Relaxed structures: SnC

Films of SnC with (110) faces were cut to different thicknesses. Hydrogen caps every broken bond. The in-plane lattice was held at the bulk's, and all atoms relaxed.

SnC (F-43m), relaxed in PBEsol (SIESTA):
{"group": "F-43m", "cell": {"a": 5.074}, "sites": [["C", "4a", 0, 0, 0], ["Sn", "4c", 0.25, 0.25, 0.25]]}

The (110) surface of SnC (F-43m), 5.4 Å film, hydrogen-capped, relaxed in r2SCAN (VASP):
10
Lattice="5.0515 0 0 0 3.5719 0 0 0 19.4555" pbc="T T F"
H 4.769 0 6.535
H 1.928 1.786 7.095
Sn 3.77 0 7.951
C 2.548 1.786 8
C 5.028 0 9.728
Sn 1.234 1.786 9.728
Sn 3.77 0 11.505
C 2.548 1.786 11.455
H 1.928 1.786 12.361
H 4.769 0 12.92

The (110) surface of SnC (F-43m), 5.4 Å film, hydrogen-capped, relaxed in PBE (Quantum ESPRESSO):
10
Lattice="5.0879 0 0 0 3.5977 0 0 0 19.4555" pbc="T T F"
H 4.797 0 6.512
H 1.946 1.799 7.08
Sn 3.796 0 7.942
C 2.568 1.799 7.988
C 5.067 0 9.728
Sn 1.245 1.799 9.728
Sn 3.796 0 11.513
C 2.568 1.799 11.467
H 1.946 1.799 12.376
H 4.797 0 12.943

The (110) surface of SnC (F-43m), 5.4 Å film, hydrogen-capped, relaxed in PBEsol (SIESTA):
10
Lattice="5.0743 0 0 0 3.5881 0 0 0 19.4555" pbc="T T F"
H 4.8 0 6.52
H 1.92 1.794 7.065
Sn 3.787 0 7.946
C 2.562 1.794 7.994
C 5.056 0 9.728
Sn 1.247 1.794 9.728
Sn 3.787 0 11.509
C 2.562 1.794 11.462
H 1.92 1.794 12.391
H 4.8 0 12.935

The (110) surface of SnC (F-43m), 7.2 Å film, hydrogen-capped, relaxed in r2SCAN (VASP):
12
Lattice="5.0515 0 0 0 3.5719 0 0 0 21.2544" pbc="T T F"
H 4.764 0 6.528
H 1.927 1.786 7.113
Sn 3.778 0 7.953
C 2.558 1.786 8.011
C 5.034 0 9.729
Sn 1.243 1.786 9.742
Sn 3.769 0 11.512
C 2.508 1.786 11.525
C 0.032 0 13.243
Sn 1.252 1.786 13.301
H 4.453 0 14.141
H 2.238 1.786 14.726

The (110) surface of SnC (F-43m), 7.2 Å film, hydrogen-capped, relaxed in PBEsol (SIESTA):
12
Lattice="5.0743 0 0 0 3.5881 0 0 0 21.2544" pbc="T T F"
H 4.796 0 6.512
H 1.918 1.794 7.078
Sn 3.793 0 7.946
C 2.57 1.794 8.001
C 5.061 0 9.727
Sn 1.255 1.794 9.736
Sn 3.792 0 11.518
C 2.524 1.794 11.528
C 0.032 0 13.254
Sn 1.255 1.794 13.308
H 4.455 0 14.177
H 2.258 1.794 14.742

The (110) surface of SnC (F-43m), 9.0 Å film, hydrogen-capped, relaxed in r2SCAN (VASP):
14
Lattice="5.0515 0 0 0 3.5719 0 0 0 23.0533" pbc="T T F"
H 4.772 0 6.542
H 1.931 1.786 7.113
Sn 3.779 0 7.963
C 2.558 1.786 8.014
C 5.036 0 9.739
Sn 1.246 1.786 9.746
Sn 3.772 0 11.527
C 2.507 1.786 11.527
C 5.036 0 13.314
Sn 1.246 1.786 13.307
C 2.558 1.786 15.039
Sn 3.779 0 15.091
H 1.931 1.786 15.94
H 4.772 0 16.511

The (110) surface of SnC (F-43m), 9.0 Å film, hydrogen-capped, relaxed in PBEsol (SIESTA):
14
Lattice="5.0743 0 0 0 3.5881 0 0 0 23.0533" pbc="T T F"
H 4.801 0 6.521
H 1.921 1.794 7.076
Sn 3.793 0 7.951
C 2.57 1.794 8
C 5.063 0 9.732
Sn 1.256 1.794 9.737
Sn 3.794 0 11.527
C 2.523 1.794 11.527
C 5.063 0 13.321
Sn 1.256 1.794 13.316
Sn 3.793 0 15.102
C 2.57 1.794 15.053
H 1.921 1.794 15.977
H 4.801 0 16.532

The (110) surface of SnC (F-43m), 10.8 Å film, hydrogen-capped, relaxed in r2SCAN (VASP):
16
Lattice="5.0515 0 0 0 3.5719 0 0 0 24.8521" pbc="T T F"
H 4.771 0 6.544
H 1.931 1.786 7.122
Sn 3.781 0 7.967
C 2.561 1.786 8.022
C 5.039 0 9.743
Sn 1.248 1.786 9.753
Sn 3.776 0 11.531
C 2.512 1.786 11.536
C 5.037 0 13.316
Sn 1.25 1.786 13.321
Sn 3.773 0 15.099
C 2.513 1.786 15.11
C 0.035 0 16.831
Sn 1.255 1.786 16.885
H 4.457 0 17.73
H 2.245 1.786 18.308

The (110) surface of SnC (F-43m), 10.8 Å film, hydrogen-capped, relaxed in PBE (Quantum ESPRESSO):
16
Lattice="5.0879 0 0 0 3.5977 0 0 0 24.8521" pbc="T T F"
H 4.798 0 6.502
H 1.948 1.799 7.089
Sn 3.806 0 7.939
C 2.579 1.799 7.991
C 5.077 0 9.723
Sn 1.258 1.799 9.736
Sn 3.806 0 11.525
C 2.532 1.799 11.53
C 5.076 0 13.323
Sn 1.262 1.799 13.328
Sn 3.802 0 15.116
C 2.533 1.799 15.129
C 0.035 0 16.862
Sn 1.262 1.799 16.913
H 4.492 0 17.763
H 2.254 1.799 18.35

The (110) surface of SnC (F-43m), 10.8 Å film, hydrogen-capped, relaxed in PBEsol (SIESTA):
16
Lattice="5.0743 0 0 0 3.5881 0 0 0 24.8521" pbc="T T F"
H 4.8 0 6.52
H 1.921 1.794 7.081
Sn 3.794 0 7.952
C 2.572 1.794 8.005
C 5.065 0 9.733
Sn 1.258 1.794 9.741
Sn 3.798 0 11.528
C 2.527 1.794 11.532
C 5.064 0 13.321
Sn 1.26 1.794 13.324
Sn 3.795 0 15.111
C 2.528 1.794 15.119
C 0.035 0 16.847
Sn 1.257 1.794 16.9
H 4.458 0 17.771
H 2.263 1.794 18.332
